Relaxed structures: TaCo3

In TaCo3, one Ta atom in 8 was replaced by Ca or Pb. All runs used one cell of 32 atoms, in which the atoms and the lattice relaxed.

Ca substituting for Ta in TaCo3 (Pm-3m), 1 in 8, relaxed in r2SCAN:
{"group": "Pm-3m", "cell": {"a": 7.234}, "sites": [["Ca", "1a", 0, 0, 0], ["Co", "12i", 0, 0.2569, 0.2569], ["Co", "12j", 0.251, 0.251, 0.5], ["Ta", "1b", 0.5, 0.5, 0.5], ["Ta", "3c", 0, 0.5, 0.5], ["Ta", "3d", 0, 0, 0.5]]}

Ca substituting for Ta in TaCo3 (Pm-3m), 1 in 8, relaxed in PBEsol:
{"group": "Pm-3m", "cell": {"a": 7.208}, "sites": [["Ca", "1a", 0, 0, 0], ["Co", "12i", 0, 0.2567, 0.2567], ["Co", "12j", 0.251, 0.251, 0.5], ["Ta", "1b", 0.5, 0.5, 0.5], ["Ta", "3c", 0, 0.5, 0.5], ["Ta", "3d", 0, 0, 0.5]]}

Ca substituting for Ta in TaCo3 (Pm-3m), 1 in 8, relaxed in r2SCAN+rVV10:
{"group": "Pm-3m", "cell": {"a": 7.211}, "sites": [["Ca", "1a", 0, 0, 0], ["Co", "12i", 0, 0.2565, 0.2565], ["Co", "12j", 0.2511, 0.2511, 0.5], ["Ta", "1b", 0.5, 0.5, 0.5], ["Ta", "3c", 0, 0.5, 0.5], ["Ta", "3d", 0, 0, 0.5]]}

Ca substituting for Ta in TaCo3 (Pm-3m), 1 in 8, relaxed in HSE06:
{"group": "Pm-3m", "cell": {"a": 7.209}, "sites": [["Ca", "1a", 0, 0, 0], ["Co", "12i", 0, 0.2565, 0.2565], ["Co", "12j", 0.251, 0.251, 0.5], ["Ta", "1b", 0.5, 0.5, 0.5], ["Ta", "3c", 0, 0.5, 0.5], ["Ta", "3d", 0, 0, 0.5]]}

Pb substituting for Ta in TaCo3 (Pm-3m), 1 in 8, relaxed in r2SCAN:
{"group": "Pm-3m", "cell": {"a": 7.233}, "sites": [["Co", "12i", 0, 0.2551, 0.2551], ["Co", "12j", 0.2504, 0.2504, 0.5], ["Pb", "1a", 0, 0, 0], ["Ta", "1b", 0.5, 0.5, 0.5], ["Ta", "3c", 0, 0.5, 0.5], ["Ta", "3d", 0, 0, 0.5]]}

Pb substituting for Ta in TaCo3 (Pm-3m), 1 in 8, relaxed in PBEsol:
{"group": "Pm-3m", "cell": {"a": 7.21}, "sites": [["Co", "12i", 0, 0.2551, 0.2551], ["Co", "12j", 0.2504, 0.2504, 0.5], ["Pb", "1a", 0, 0, 0], ["Ta", "1b", 0.5, 0.5, 0.5], ["Ta", "3c", 0, 0.5, 0.5], ["Ta", "3d", 0, 0, 0.5]]}

Pb substituting for Ta in TaCo3 (Pm-3m), 1 in 8, relaxed in r2SCAN+rVV10:
{"group": "Pm-3m", "cell": {"a": 7.211}, "sites": [["Co", "12i", 0, 0.255, 0.255], ["Co", "12j", 0.2504, 0.2504, 0.5], ["Pb", "1a", 0, 0, 0], ["Ta", "1b", 0.5, 0.5, 0.5], ["Ta", "3c", 0, 0.5, 0.5], ["Ta", "3d", 0, 0, 0.5]]}

Pb substituting for Ta in TaCo3 (Pm-3m), 1 in 8, relaxed in HSE06:
{"group": "Pm-3m", "cell": {"a": 7.208}, "sites": [["Co", "12i", 0, 0.2554, 0.2554], ["Co", "12j", 0.2504, 0.2504, 0.5], ["Pb", "1a", 0, 0, 0], ["Ta", "1b", 0.5, 0.5, 0.5], ["Ta", "3c", 0, 0.5, 0.5], ["Ta", "3d", 0, 0, 0.5]]}
